Relaxed structures: Sc3Hf5N8

One point defect at a time was put into Sc3Hf5N8: Hf-on-Sc antisite; Sc-on-Hf antisite (site 2 of 3). The perfect cell has 32 atoms. Its lattice was held, and the atoms relaxed.

Sc3Hf5N8 (R-3m), relaxed in r2SCAN+SOC:
{"group": "R-3m", "cell": {"a": 6.377, "c": 15.632}, "sites": [["Hf", "3a", 0, 0, 0], ["Hf", "3b", 0, 0, 0.5], ["Hf", "9e", 0, 0.5, 0], ["N", "6c", 0, 0, 0.2517], ["N", "18h", 0.0013, 0.5007, 0.2507], ["Sc", "9d", 0, 0.5, 0.5]]}

A neutral Hf-on-Sc antisite in Sc3Hf5N8 (R-3m), 32-atom cell, relaxed in r2SCAN:
{"group": "C2/m", "cell": {"a": 11.05, "b": 6.38, "c": 11.055, "beta": 109.46}, "sites": [["Hf", "2b", 0, 0.5, 0], ["Hf", "2c", 0, 0, 0.5], ["Hf", "2d", 0, 0.5, 0.5], ["Hf", "4i", 0.249, 0, 0.2489], ["Hf", "4i", 0.2496, 0, 0.7487], ["Hf", "8j", 0.0003, 0.2492, 0.751], ["N", "4i", 0.1237, 0.5, 0.3738], ["N", "4i", 0.124, 0, 0.3739], ["N", "4i", 0.1242, 0.5, 0.8741], ["N", "4i", 0.1245, 0, 0.8727], ["N", "8j", 0.1248, 0.2505, 0.6253], ["N", "8j", 0.125, 0.2511, 0.1259], ["Sc", "2a", 0, 0, 0], ["Sc", "4e", 0.25, 0.25, 0], ["Sc", "4f", 0.25, 0.25, 0.5]]}

A neutral Hf-on-Sc antisite in Sc3Hf5N8 (R-3m), 32-atom cell, relaxed in PBEsol:
{"group": "C2/m", "cell": {"a": 10.984, "b": 6.342, "c": 10.99, "beta": 109.46}, "sites": [["Hf", "2a", 0, 0, 0], ["Hf", "2b", 0, 0.5, 0], ["Hf", "2c", 0, 0, 0.5], ["Hf", "4i", 0.249, 0.5, 0.7489], ["Hf", "4i", 0.2497, 0.5, 0.2489], ["Hf", "8j", 0.0003, 0.2507, 0.251], ["N", "4i", 0.1241, 0, 0.8741], ["N", "4i", 0.1244, 0.5, 0.8743], ["N", "4i", 0.1246, 0, 0.3745], ["N", "4i", 0.1246, 0.5, 0.3733], ["N", "8j", 0.125, 0.2496, 0.1252], ["N", "8j", 0.125, 0.2493, 0.6255], ["Sc", "2d", 0, 0.5, 0.5], ["Sc", "4e", 0.25, 0.25, 0], ["Sc", "4f", 0.25, 0.25, 0.5]]}

A neutral Hf-on-Sc antisite in Sc3Hf5N8 (R-3m), 32-atom cell, relaxed in r2SCAN+SOC:
{"group": "C2/m", "cell": {"a": 11.046, "b": 6.377, "c": 11.053, "beta": 109.46}, "sites": [["Hf", "2b", 0, 0.5, 0], ["Hf", "2c", 0, 0, 0.5], ["Hf", "2d", 0, 0.5, 0.5], ["Hf", "4i", 0.249, 0, 0.2489], ["Hf", "4i", 0.2496, 0, 0.7487], ["Hf", "8j", 0.0003, 0.2492, 0.751], ["N", "4i", 0.1237, 0.5, 0.3737], ["N", "4i", 0.124, 0, 0.3739], ["N", "4i", 0.1242, 0.5, 0.874], ["N", "4i", 0.1244, 0, 0.8726], ["N", "8j", 0.1248, 0.2505, 0.6254], ["N", "8j", 0.125, 0.2512, 0.1259], ["Sc", "2a", 0, 0, 0], ["Sc", "4e", 0.25, 0.25, 0], ["Sc", "4f", 0.25, 0.25, 0.5]]}

A neutral Sc-on-Hf antisite (site 2 of 3) in Sc3Hf5N8 (R-3m), 32-atom cell, relaxed in r2SCAN:
{"group": "R-3m", "cell": {"a": 6.38, "c": 31.271}, "sites": [["Hf", "3a", 0, 0, 0], ["Hf", "6c", 0, 0, 0.2504], ["Hf", "18h", 0.0009, 0.5005, 0.2497], ["N", "6c", 0, 0, 0.1242], ["N", "6c", 0, 0, 0.3758], ["N", "18h", 0.0002, 0.5001, 0.8758], ["N", "18h", 0.0018, 0.5009, 0.6246], ["Sc", "3b", 0, 0, 0.5], ["Sc", "9d", 0, 0.5, 0.5], ["Sc", "9e", 0, 0.5, 0]]}

A neutral Sc-on-Hf antisite (site 2 of 3) in Sc3Hf5N8 (R-3m), 32-atom cell, relaxed in PBEsol:
{"group": "R-3m", "cell": {"a": 6.342, "c": 31.087}, "sites": [["Hf", "3a", 0, 0, 0], ["Hf", "6c", 0, 0, 0.2504], ["Hf", "18h", 0.0009, 0.5005, 0.2497], ["N", "6c", 0, 0, 0.1244], ["N", "6c", 0, 0, 0.3756], ["N", "18h", 0.0002, 0.5001, 0.8755], ["N", "18h", 0.0013, 0.5007, 0.6247], ["Sc", "3b", 0, 0, 0.5], ["Sc", "9d", 0, 0.5, 0.5], ["Sc", "9e", 0, 0.5, 0]]}

A neutral Sc-on-Hf antisite (site 2 of 3) in Sc3Hf5N8 (R-3m), 32-atom cell, relaxed in r2SCAN+SOC:
{"group": "R-3m", "cell": {"a": 6.377, "c": 31.264}, "sites": [["Hf", "3b", 0, 0, 0.5], ["Hf", "6c", 0, 0, 0.2496], ["Hf", "18h", 0.0009, 0.5004, 0.7497], ["N", "6c", 0, 0, 0.1241], ["N", "6c", 0, 0, 0.3758], ["N", "18h", 0.0002, 0.5001, 0.3758], ["N", "18h", 0.0019, 0.5009, 0.1246], ["Sc", "3a", 0, 0, 0], ["Sc", "9d", 0, 0.5, 0.5], ["Sc", "9e", 0, 0.5, 0]]}
